Relaxed structures: MgCd2HgTe4

Films of MgCd2HgTe4 with (11-20) faces were cut to different thicknesses. Each has the bulk's composition, and bare surfaces. The in-plane lattice was held at the bulk's, and all atoms relaxed.

MgCd2HgTe4 (R3m), relaxed in PBEsol:
{"group": "R3m", "cell": {"a": 4.589, "c": 44.799}, "sites": [["Cd", "3a", 0, 0, 0.2496], ["Cd", "3a", 0, 0, 0.7504], ["Hg", "3a", 0, 0, 0], ["Mg", "3a", 0, 0, 0.4996], ["Te", "3a", 0, 0, 0.0629], ["Te", "3a", 0, 0, 0.3122], ["Te", "3a", 0, 0, 0.5619], ["Te", "3a", 0, 0, 0.8133]]}

MgCd2HgTe4 (R3m), relaxed in r2SCAN:
{"group": "R3m", "cell": {"a": 4.628, "c": 45.21}, "sites": [["Cd", "3a", 0, 0, 0.2494], ["Cd", "3a", 0, 0, 0.7507], ["Hg", "3a", 0, 0, 0], ["Mg", "3a", 0, 0, 0.4995], ["Te", "3a", 0, 0, 0.063], ["Te", "3a", 0, 0, 0.3122], ["Te", "3a", 0, 0, 0.5615], ["Te", "3a", 0, 0, 0.8137]]}

The (11-20) surface of MgCd2HgTe4 (R3m), 4.6 Å film, relaxed in HSE06:
16
Lattice="15.308 0.0024 0 -1.4003 7.8924 0 0 0 15.2948" pbc="T T F"
Te 0.793 1.727 6.233
Te 11.936 3.639 6.237
Te 7.726 5.609 6.305
Te 3.594 7.67 6.253
Cd 3.374 1.808 7.287
Hg 14.513 3.778 7.283
Cd 10.334 5.658 7.299
Mg 6.138 7.61 7.314
Cd 11.034 1.712 7.996
Mg 6.838 3.664 7.981
Cd 2.673 5.754 8.008
Hg 13.813 7.724 8.011
Te 8.426 1.663 8.99
Te 4.294 3.724 9.041
Te 0.093 5.673 9.062
Te 11.236 7.585 9.058

The (11-20) surface of MgCd2HgTe4 (R3m), 4.6 Å film, relaxed in PBEsol:
16
Lattice="15.1661 -0.0001 0 -1.3886 7.8263 0 0 0 15.2948" pbc="T T F"
Te 0.793 1.716 6.23
Te 11.819 3.605 6.241
Te 3.553 7.633 6.249
Te 7.666 5.549 6.268
Cd 3.338 1.812 7.309
Hg 14.379 3.741 7.294
Cd 10.232 5.604 7.309
Mg 6.081 7.515 7.35
Mg 6.775 3.602 7.945
Cd 10.926 1.691 7.985
Cd 2.644 5.726 7.986
Hg 13.685 7.654 8.001
Te 8.36 1.636 9.026
Te 4.247 3.72 9.046
Te 0.099 5.629 9.065
Te 11.125 7.518 9.054

The (11-20) surface of MgCd2HgTe4 (R3m), 4.6 Å film, relaxed in r2SCAN:
16
Lattice="15.3062 0.0017 0 -1.4005 7.8934 0 0 0 15.2948" pbc="T T F"
Te 0.795 1.736 6.211
Te 11.937 3.652 6.23
Te 7.73 5.612 6.31
Te 3.588 7.66 6.251
Cd 3.365 1.793 7.293
Hg 14.517 3.782 7.299
Cd 10.336 5.661 7.315
Mg 6.132 7.605 7.32
Cd 11.037 1.714 7.98
Mg 6.832 3.658 7.975
Cd 2.664 5.74 8.002
Hg 13.816 7.729 7.996
Te 8.431 1.665 8.984
Te 4.288 3.714 9.044
Te 0.094 5.682 9.084
Te 11.237 7.599 9.065

The (11-20) surface of MgCd2HgTe4 (R3m), 6.9 Å film, relaxed in HSE06:
24
Lattice="15.308 0.0024 0 -1.4003 7.8924 0 0 0 17.5895" pbc="T T F"
Te 0.701 1.497 6.279
Te 11.804 3.459 6.306
Te 3.508 7.401 6.3
Te 7.615 5.439 6.368
Cd 3.391 1.737 6.935
Mg 6.152 7.673 6.944
Hg 14.477 3.712 6.971
Cd 10.307 5.698 6.979
Hg 0.203 0.329 8.795
Te 8.386 1.651 8.795
Cd 11.224 2.204 8.795
Te 4.277 3.631 8.795
Mg 7.053 4.158 8.795
Te 0.092 5.623 8.795
Cd 2.917 6.169 8.795
Te 11.248 7.603 8.795
Hg 14.477 3.712 10.618
Cd 10.307 5.698 10.611
Mg 6.152 7.673 10.646
Cd 3.391 1.737 10.654
Te 7.615 5.439 11.221
Te 0.701 1.497 11.311
Te 11.804 3.459 11.284
Te 3.508 7.401 11.289

The (11-20) surface of MgCd2HgTe4 (R3m), 6.9 Å film, relaxed in PBEsol:
24
Lattice="15.1661 -0.0001 0 -1.3886 7.8263 0 0 0 17.5895" pbc="T T F"
Te 0.69 1.477 6.285
Te 11.687 3.43 6.321
Te 3.448 7.324 6.305
Te 7.553 5.375 6.354
Cd 3.346 1.705 6.992
Hg 14.341 3.673 7.018
Cd 10.206 5.642 7.04
Mg 6.089 7.597 6.968
Hg 0.215 0.337 8.795
Te 8.329 1.648 8.795
Cd 11.131 2.211 8.795
Te 4.236 3.615 8.795
Mg 7.006 4.142 8.795
Te 0.108 5.595 8.795
Cd 2.905 6.137 8.795
Te 11.153 7.565 8.795
Cd 10.206 5.642 10.55
Cd 3.346 1.705 10.598
Hg 14.341 3.673 10.572
Mg 6.089 7.597 10.622
Te 7.553 5.375 11.236
Te 0.69 1.477 11.305
Te 11.687 3.43 11.269
Te 3.448 7.324 11.285

The (11-20) surface of MgCd2HgTe4 (R3m), 6.9 Å film, relaxed in r2SCAN:
24
Lattice="15.3062 0.0017 0 -1.4005 7.8934 0 0 0 17.5895" pbc="T T F"
Te 0.702 1.498 6.257
Te 11.792 3.459 6.302
Te 3.505 7.396 6.293
Te 7.616 5.434 6.369
Mg 6.151 7.668 6.943
Cd 3.385 1.72 6.956
Hg 14.466 3.706 6.995
Cd 10.302 5.695 7.012
Hg 0.236 0.379 8.795
Te 8.386 1.646 8.795
Cd 11.227 2.212 8.795
Te 4.272 3.633 8.795
Mg 7.052 4.149 8.795
Te 0.097 5.64 8.795
Cd 2.92 6.179 8.795
Te 11.262 7.618 8.795
Cd 3.385 1.72 10.634
Hg 14.466 3.706 10.595
Cd 10.302 5.695 10.577
Mg 6.151 7.668 10.646
Te 7.616 5.434 11.22
Te 0.702 1.498 11.333
Te 11.792 3.459 11.287
Te 3.505 7.396 11.297

The (11-20) surface of MgCd2HgTe4 (R3m), 9.2 Å film, relaxed in HSE06:
32
Lattice="15.308 0.0024 0 -1.4003 7.8924 0 0 0 19.8843" pbc="T T F"
Te 0.723 1.561 6.197
Te 11.833 3.475 6.242
Te 3.512 7.443 6.23
Te 7.608 5.441 6.318
Cd 3.369 1.701 7.068
Hg 14.466 3.69 7.096
Cd 10.269 5.617 7.082
Mg 6.108 7.596 7.105
Hg 0.084 0.077 8.455
Cd 11.192 2.105 8.607
Mg 7.018 4.073 8.642
Cd 2.838 6.057 8.569
Te 8.374 1.607 8.895
Te 4.257 3.591 8.905
Te 0.061 5.544 8.94
Te 11.194 7.526 8.881
Te 0.761 1.597 10.944
Te 11.894 3.58 11.004
Te 7.674 5.553 10.989
Te 3.557 7.537 10.979
Mg 7.718 0.126 11.242
Cd 3.539 2.11 11.315
Cd 10.492 6.051 11.277
Hg -0.616 4.023 11.429
Cd 10.969 1.671 12.802
Mg 6.808 3.65 12.779
Cd 2.669 5.647 12.816
Hg 13.766 7.636 12.788
Te 8.308 1.495 13.567
Te 11.133 7.421 13.642
Te 4.213 3.497 13.654
Te 0.022 5.508 13.687

The (11-20) surface of MgCd2HgTe4 (R3m), 9.2 Å film, relaxed in PBEsol:
32
Lattice="15.1661 -0.0001 0 -1.3886 7.8263 0 0 0 19.8843" pbc="T T F"
Te 0.717 1.543 6.214
Te 11.711 3.445 6.272
Te 7.548 5.392 6.295
Te 3.457 7.37 6.251
Cd 3.322 1.667 7.136
Hg 14.326 3.641 7.144
Cd 10.164 5.561 7.148
Mg 6.038 7.502 7.18
Hg 0.097 0.097 8.488
Cd 11.098 2.103 8.628
Mg 6.965 4.042 8.621
Cd 2.813 6.011 8.583
Te 8.315 1.6 8.932
Te 4.213 3.568 8.928
Te 11.095 7.478 8.898
Te 0.065 5.502 8.962
Te 0.76 1.589 10.922
Te 11.789 3.565 10.986
Te 7.62 5.513 10.952
Te 3.518 7.481 10.956
Mg 7.66 0.129 11.264
Cd 3.507 2.097 11.302
Cd 10.403 6.016 11.256
Hg -0.597 4.01 11.396
Cd 10.859 1.648 12.736
Mg 6.732 3.589 12.705
Cd 2.628 5.58 12.748
Hg 13.631 7.555 12.74
Te 8.242 1.479 13.589
Te 4.151 3.457 13.633
Te 11.017 7.358 13.612
Te 0.022 5.456 13.67

The (11-20) surface of MgCd2HgTe4 (R3m), 9.2 Å film, relaxed in r2SCAN:
32
Lattice="15.3062 0.0017 0 -1.4005 7.8934 0 0 0 19.8843" pbc="T T F"
Te 0.728 1.588 6.163
Te 11.832 3.48 6.242
Te 3.504 7.446 6.223
Te 7.606 5.436 6.319
Cd 3.357 1.689 7.096
Hg 14.46 3.692 7.143
Cd 10.259 5.604 7.116
Mg 6.102 7.589 7.107
Hg 0.094 0.049 8.381
Cd 11.198 2.114 8.608
Mg 7.019 4.068 8.646
Cd 2.834 6.066 8.565
Te 8.379 1.603 8.892
Te 4.253 3.599 8.911
Te 11.199 7.535 8.884
Te 0.067 5.549 8.984
Te 0.767 1.602 10.9
Te 11.899 3.588 11
Te 7.679 5.55 10.992
Te 3.553 7.546 10.973
Mg 7.719 0.121 11.238
Cd 3.534 2.12 11.319
Cd 10.498 6.061 11.277
Hg -0.606 3.996 11.503
Hg 13.76 7.639 12.742
Cd 10.96 1.658 12.769
Mg 6.802 3.642 12.777
Cd 2.657 5.636 12.788
Te 8.306 1.489 13.565
Te 11.132 7.427 13.642
Te 4.205 3.499 13.661
Te 0.028 5.535 13.721

The (11-20) surface of MgCd2HgTe4 (R3m), 11.5 Å film, relaxed in HSE06:
40
Lattice="15.308 0.0024 0 -1.4003 7.8924 0 0 0 22.179" pbc="T T F"
Te 0.688 1.473 6.23
Te 11.792 3.42 6.258
Te 3.487 7.371 6.258
Te 7.588 5.392 6.353
Cd 3.353 1.661 6.994
Hg 14.444 3.64 7.008
Cd 10.264 5.602 7.029
Mg 6.099 7.576 7.043
Hg 0.103 0.164 8.635
Cd 11.177 2.108 8.68
Mg 7.02 4.068 8.722
Cd 2.861 6.058 8.67
Te 8.362 1.595 8.815
Te 4.257 3.572 8.798
Te 0.059 5.547 8.801
Te 11.192 7.53 8.797
Mg 7.714 0.101 11.09
Te 0.735 1.537 11.09
Cd 3.533 2.061 11.09
Te 11.841 3.529 11.09
Hg -0.657 4.019 11.09
Te 7.644 5.505 11.09
Cd 10.466 6.028 11.09
Te 3.546 7.471 11.09
Te 8.362 1.595 13.364
Te 4.257 3.572 13.381
Te 0.059 5.547 13.378
Te 11.192 7.53 13.382
Hg 0.103 0.164 13.544
Cd 11.177 2.108 13.499
Mg 7.02 4.068 13.457
Cd 2.861 6.058 13.509
Mg 6.099 7.576 15.136
Cd 3.353 1.661 15.185
Hg 14.444 3.64 15.171
Cd 10.264 5.602 15.15
Te 7.588 5.392 15.826
Te 0.688 1.473 15.949
Te 11.792 3.42 15.921
Te 3.487 7.371 15.921

The (11-20) surface of MgCd2HgTe4 (R3m), 11.5 Å film, relaxed in PBEsol:
40
Lattice="15.1661 -0.0001 0 -1.3886 7.8263 0 0 0 22.179" pbc="T T F"
Te 0.678 1.455 6.255
Te 11.675 3.392 6.298
Te 7.526 5.33 6.348
Te 3.422 7.293 6.285
Cd 3.305 1.628 7.072
Hg 14.31 3.6 7.069
Cd 10.159 5.545 7.107
Mg 6.027 7.486 7.098
Hg 0.112 0.168 8.657
Cd 11.087 2.103 8.705
Mg 6.966 4.043 8.727
Cd 2.836 6.016 8.695
Te 8.304 1.589 8.826
Te 4.211 3.55 8.825
Te 0.066 5.509 8.831
Te 11.093 7.48 8.827
Mg 7.652 0.112 11.09
Te 0.733 1.525 11.09
Cd 3.501 2.045 11.09
Te 11.727 3.505 11.09
Hg -0.652 3.98 11.09
Te 7.582 5.461 11.09
Cd 10.371 5.983 11.09
Te 3.505 7.411 11.09
Te 0.066 5.509 13.348
Te 8.304 1.589 13.353
Te 4.211 3.55 13.354
Te 11.093 7.48 13.352
Hg 0.112 0.168 13.522
Cd 11.087 2.103 13.474
Mg 6.966 4.043 13.452
Cd 2.836 6.016 13.484
Cd 3.305 1.628 15.107
Hg 14.31 3.6 15.11
Cd 10.159 5.545 15.072
Mg 6.027 7.486 15.081
Te 7.526 5.33 15.831
Te 0.678 1.455 15.925
Te 11.675 3.392 15.881
Te 3.422 7.293 15.894

The (11-20) surface of MgCd2HgTe4 (R3m), 11.5 Å film, relaxed in r2SCAN:
40
Lattice="15.3062 0.0017 0 -1.4005 7.8934 0 0 0 22.179" pbc="T T F"
Te 0.69 1.476 6.205
Te 11.781 3.417 6.255
Te 3.482 7.368 6.253
Te 7.588 5.389 6.353
Cd 3.342 1.644 7.021
Hg 14.434 3.629 7.031
Mg 6.095 7.571 7.044
Cd 10.257 5.591 7.061
Hg 0.118 0.182 8.622
Cd 11.178 2.114 8.681
Mg 7.021 4.065 8.723
Cd 2.863 6.066 8.672
Te 8.362 1.592 8.812
Te 4.255 3.575 8.799
Te 0.064 5.555 8.803
Te 11.196 7.539 8.799
Mg 7.721 0.102 11.09
Te 0.742 1.54 11.09
Cd 3.536 2.064 11.09
Te 11.832 3.533 11.09
Hg -0.66 4.019 11.09
Te 7.644 5.504 11.09
Cd 10.465 6.038 11.09
Te 3.549 7.475 11.09
Te 8.362 1.592 13.367
Te 4.255 3.575 13.38
Te 0.064 5.555 13.376
Te 11.196 7.539 13.38
Cd 11.178 2.114 13.498
Mg 7.021 4.065 13.456
Cd 2.863 6.066 13.507
Hg 0.118 0.182 13.557
Hg 14.434 3.629 15.148
Cd 10.257 5.591 15.118
Mg 6.095 7.571 15.135
Cd 3.342 1.644 15.158
Te 7.588 5.389 15.827
Te 11.781 3.417 15.924
Te 3.482 7.368 15.926
Te 0.69 1.476 15.974
